Crystal record: La2InFeO6 (R-3)

This crystal was derived from La2ScFeO6 (R3; itself made from BiFeO3 by substitution) by replacing Sc by In.

The geometry is from PBEsol (VASP, 520 eV cutoff) under symmetry constraints. Single-point runs followed with r2SCAN (VASP). Values from the machine-learned potential MACE-MPA-0 follow a separate relaxation.

Computing times, on virtual CPUs of a shared server
Method | k-points | One run
PBEsol (VASP) | 7×7×7 | 4.7 min on 8 CPUs
r2SCAN (VASP) | 7×7×7 | 8.4 min on 6 CPUs
MACE-MPA-0 | n/a | under 1 s on 1 CPU
One run is the wall time to compute the 10-atom cell from scratch, at fixed geometry with those k-points, plus any analysis of its bands, orbitals and charges, which differs between methods.

The spins were started parallel, and another order may lie lower.

Property | Method and value
Band gap (eV) | PBEsol gives 0.33, r2SCAN gives 1.41
Formation energy (eV/atom) | PBEsol gives −2.489
Spin moment per atom (μB) | PBEsol gives 0.50, r2SCAN gives 0.50
Volume per atom (Å³) | PBEsol gives 12.96, MACE-MPA-0 gives 13.37

In PBEsol the valence edge is mainly O p and Fe d; the conduction edge is mainly Fe d.

At 0 K, MACE-MPA-0 finds a vibration that is very soft or unstable.

The crystal is trigonal (R-3). Its primitive cell in extended XYZ format, in Å:
10
Lattice="2.8758 1.6603 4.5245 -2.8758 1.6603 4.5245 0 -3.3207 4.5245" pbc="T T T"
O -2.345 0.086 6.318
O 1.247 1.988 6.318
O 1.098 -2.074 6.318
O -1.247 1.333 8.578
O 1.778 0.414 8.578
O -0.53 -1.747 8.578
In 0 0 9.71
Fe 0 0 2.924
La 0 0 6.24
La 0 0 13.18

La has 3 O at 2.35 Å; In has 6 O at 2.15 Å; Fe has 6 O at 2.01 Å.